Orthorhombic Ca2YMn3O7 from first principles

The starting structure is that of Ba2TmCu3O7 (Pmmm), with Cu replaced by Mn, Tm replaced by Y, and Ba replaced by Ca.

VASP relaxed the atoms and the lattice in PBE+U, with PBE PAW potentials (O, Ca_pv, Mn_pv, Y_sv), a 520 eV cutoff, Gaussian smearing of 0.05 eV, U = 3.9 eV on Mn d and 6×6×2 k-points along the computed cell's own vectors. r2SCAN was run once at that geometry, with no U, from the same starting spins. The spins are collinear and spin–orbit coupling is left out, so no moment has an orbital part. An atom's moment is the part within a sphere round it, so the atoms' moments needn't add up to the cell's. In a test, such moments on V to Ni lay typically 0.2 to 0.4 μB from measured ordered moments. In a test, a search of spin orders like the one below ended with antiparallel spins for three in four known antiferromagnets, and with parallel ones for seven in eight ferromagnets.

Computing times, on virtual CPUs of a shared server
Method | k-points | Work | Runs | Total CPU time
PBE+U (VASP) | 6×6×2 | 1 cell of 13 atoms, relaxed | 9 | 6 h
r2SCAN (VASP) | 6×6×2 | 1 cell of 13 atoms, fixed geometry | 1 | 40 min
A total includes any relaxation, mostly from another method's geometry, and further runs for band edges, spin states, other properties or references, whose cells and meshes can differ.

A machine-learned potential finds that the relaxed structure, once disturbed, distorts and gains about 103 meV per atom or more. In a metal, r2SCAN tends to overstate moments. The PBE+U formation energy is against the pure elements, each relaxed by the same method but with no U on Mn. It includes the fitted corrections of Wang et al. (2021) that the Materials Project uses: −0.687 eV for each O and −1.668 eV for each Mn. In a test on known compounds, such values lay typically 0.05 eV per atom from measured enthalpies, and over 0.18 in one case of ten. It doesn't show whether the crystal is stable against other compounds.

The crystal is orthorhombic (Pmmm). Its 13-atom cell in POSCAR format:
Ca2YMn3O7
1.0
3.7034 0 0
0 4.0164 0
0 0 11.6988
O Ca Mn Y
7 2 3 1
Direct
0.5 0.5 0.3865
0 0.5 0.8337
0.5 0.5 0.6135
0 0 0.3703
0 0 0.6297
0 0.5 0.1663
0 0 0
0.5 0 0.1658
0.5 0 0.8342
0 0.5 0.6589
0 0.5 0.3411
0 0.5 0
0.5 0 0.5

Spin moments in μB, in the same order of atoms:
PBE+U: 0.00 0.04 0.00 0.00 0.00 0.04 −0.01 −0.02 −0.02 4.22 4.22 4.03 0.03
r2SCAN: 0.06 0.08 0.06 0.04 0.04 0.08 0.00 −0.02 −0.02 4.05 4.05 3.52 0.03

Net spin moment of the 13-atom cell: PBE+U gives 13.00 μB, r2SCAN gives 12.41 μB
Formation energy: PBE+U gives −2.609 eV/atom
Volume: PBE+U gives 13.39 Å³ per atom

In PBE+U the state given has parallel spins, and no gap or one of under 0.1 eV. Its spins started with sizes of 5 μB on Mn. The crystal was first relaxed from a start with parallel spins, and two other patterns of signs were then tried at that geometry. The first state is the one given. The nearest other had antiparallel spins that cancel, and lay 5 meV per atom of Mn above it. So small a difference leaves the true order open. The relaxation kept the symmetry of the atoms and their starting spins. Any distortions of under 0.02 Å were then averaged out. r2SCAN reached another spin state than PBE+U did.